Relaxed structures: Ni3Sn2S2

In Ni3Sn2S2, a fraction x of the Ni atoms was replaced by Co. Every composition used one cell of 7 atoms with 3 of these sites, and the atoms and the lattice relaxed.

Co2NiSn2S2 (C2/m), spin-polarized, relaxed in PBEsol (VASP):
{"group": "C2/m", "cell": {"a": 9.166, "b": 5.322, "c": 5.336, "beta": 125.24}, "sites": [["Co", "4f", 0.25, 0.25, 0.5], ["Ni", "2b", 0, 0.5, 0], ["S", "4i", 0.2156, 0, 0.7771], ["Sn", "2a", 0, 0, 0], ["Sn", "2d", 0, 0.5, 0.5]]}
